Mg4CdCoO6 (P-3m1)

Mg4CdCoO6 was modelled from Mg4CdZnO6 (P-3m1; itself made from Mg2ZnO3 by substitution) by replacing Zn by Co.

How was it computed?
PBEsol: plane-wave DFT (VASP), gave the structure
PET-OMat-S: machine-learned potential, relaxed for itself

Computing times, on virtual CPUs of a shared server
Method | k-points | One run
PBEsol (VASP) | 13×13×2 | 5.2 min on 2 CPUs
PET-OMat-S | n/a | under 1 s on 1 CPU
One run is the wall time to compute the 12-atom cell from scratch, at fixed geometry with those k-points, plus any analysis of its bands, orbitals and charges, which differs between methods.

The density of states is a broadened average over interpolated bands, and can be 20% or more from the value at the Fermi level itself. PBEsol often misses the gap of magnetic compounds like this one. The spins were started parallel, and another order may lie lower.

Where are the atoms?
The crystal is trigonal (P-3m1). Its primitive cell in POSCAR format:
Mg4CdCoO6
1.0
3.0204 0 0
-1.5102 2.6157 0
0 0 15.0022
O Mg Co Cd
6 4 1 1
Direct
0.3333 0.6667 0.0816
0.6667 0.3333 0.3979
0 0 0.2401
0.3333 0.6667 0.6021
0.6667 0.3333 0.9184
0 0 0.7599
0.3333 0.6667 0.3209
0.6667 0.3333 0.1594
0.3333 0.6667 0.8406
0.6667 0.3333 0.6791
0 0 0
0 0 0.5

What does the calculation predict?
Property | Method and value
Formation energy (eV/atom) | PBEsol gives −2.132
Spin moment per atom (μB) | PBEsol gives 0.25
Volume per atom (Å³) | PBEsol gives 9.88, PET-OMat-S gives 10.33
Bulk modulus (GPa) | PET-OMat-S gives 143
Density of states within 0.4 eV of E_F (states/eV per atom) | PBEsol gives 0.21

It has no band gap in PBEsol, and the states at the Fermi level are mainly Co d. Local-orbital PBE in the program CP2K has no result, as it didn't converge within the allowed steps.

What is known of its stability?
At 0 K, PET-OMat-S finds no imaginary vibration in a supercell of 48 atoms.